Relaxed structures: MgZnSi2O6

A uniaxial stress strained MgZnSi2O6 along [010]. Positive strain is tensile. Indices refer to the conventional cell of the ordered crystal (Cm). The atoms and the rest of the lattice relaxed, so that the only stress is the imposed one.

MgZnSi2O6 (Cm), -1% uniaxial strain along [010], relaxed in PBEsol (VASP):
{"group": "Cm", "cell": {"a": 12.797, "b": 2.869, "c": 5.613, "beta": 99.88}, "sites": [["Mg", "2a", 0.1621, 0.5, 0.3156], ["O", "2a", 0.0227, 0.5, 0.7484], ["O", "2a", 0.1503, 0, 0.0714], ["O", "2a", 0.1673, 0, 0.5818], ["O", "2a", 0.3299, 0.5, 0.411], ["O", "2a", 0.3506, 0.5, 0.9305], ["O", "2a", 0.4793, 0, 0.2535], ["Si", "2a", 0.0936, 0, 0.7939], ["Si", "2a", 0.408, 0.5, 0.2086], ["Zn", "2a", 0.3364, 0, 0.6853]]}

MgZnSi2O6 (Cm), +1% uniaxial strain along [010], relaxed in PBEsol (VASP):
{"group": "Cm", "cell": {"a": 12.667, "b": 2.927, "c": 5.604, "beta": 100.17}, "sites": [["Mg", "2a", 0.161, 0.5, 0.3162], ["O", "2a", 0.0234, 0.5, 0.7492], ["O", "2a", 0.1497, 0, 0.0738], ["O", "2a", 0.1668, 0, 0.5812], ["O", "2a", 0.3304, 0.5, 0.4121], ["O", "2a", 0.3511, 0.5, 0.9277], ["O", "2a", 0.4784, 0, 0.2522], ["Si", "2a", 0.0932, 0, 0.7944], ["Si", "2a", 0.4082, 0.5, 0.2079], ["Zn", "2a", 0.3377, 0, 0.6852]]}

MgZnSi2O6 (Cm), +2% uniaxial strain along [010], relaxed in PBEsol (VASP):
{"group": "Cm", "cell": {"a": 12.596, "b": 2.956, "c": 5.601, "beta": 100.31}, "sites": [["Mg", "2a", 0.3396, 0, 0.6835], ["O", "2a", 0.022, 0.5, 0.7485], ["O", "2a", 0.1487, 0, 0.0737], ["O", "2a", 0.1693, 0, 0.5875], ["O", "2a", 0.3335, 0.5, 0.4191], ["O", "2a", 0.3505, 0.5, 0.9249], ["O", "2a", 0.4762, 0, 0.2502], ["Si", "2a", 0.0917, 0, 0.7926], ["Si", "2a", 0.4069, 0.5, 0.2052], ["Zn", "2a", 0.1616, 0.5, 0.3149]]}

MgZnSi2O6 (Cm), +2% uniaxial strain along [010], other dimensions held, relaxed in PBEsol (VASP):
{"group": "Cm", "cell": {"a": 12.733, "b": 2.956, "c": 5.608, "beta": 100.03}, "sites": [["Mg", "2a", 0.3391, 0, 0.6831], ["O", "2a", 0.0234, 0.5, 0.7492], ["O", "2a", 0.1481, 0, 0.0741], ["O", "2a", 0.1697, 0, 0.5882], ["O", "2a", 0.3329, 0.5, 0.4181], ["O", "2a", 0.351, 0.5, 0.9247], ["O", "2a", 0.4749, 0, 0.2496], ["Si", "2a", 0.0922, 0, 0.7931], ["Si", "2a", 0.4064, 0.5, 0.2046], ["Zn", "2a", 0.1623, 0.5, 0.3153]]}
